Relaxed structures: Ta6AlSiC4

In Ta6AlSiC4, every Si atom was replaced by Ge or Sn. Each began in the structure of Ta6AlSiC4, and the atoms and the lattice relaxed within its symmetry.

Ta6AlGeC4 (P-6m2), relaxed in PBEsol (VASP):
{"group": "P-6m2", "cell": {"a": 3.099, "c": 18.759}, "sites": [["Al", "1b", 0, 0, 0.5], ["C", "2h", "1/3", "2/3", 0.1772], ["C", "2i", "2/3", "1/3", 0.3162], ["Ge", "1a", 0, 0, 0], ["Ta", "2g", 0, 0, 0.247], ["Ta", "2h", "1/3", "2/3", 0.3821], ["Ta", "2i", "2/3", "1/3", 0.1113]]}

Ta6AlSnC4 (P-6m2), relaxed in PBEsol (VASP):
{"group": "P-6m2", "cell": {"a": 3.111, "c": 19.256}, "sites": [["Al", "1b", 0, 0, 0.5], ["C", "2h", "1/3", "2/3", 0.1862], ["C", "2i", "2/3", "1/3", 0.3215], ["Sn", "1a", 0, 0, 0], ["Ta", "2g", 0, 0, 0.254], ["Ta", "2h", "1/3", "2/3", 0.3853], ["Ta", "2i", "2/3", "1/3", 0.123]]}
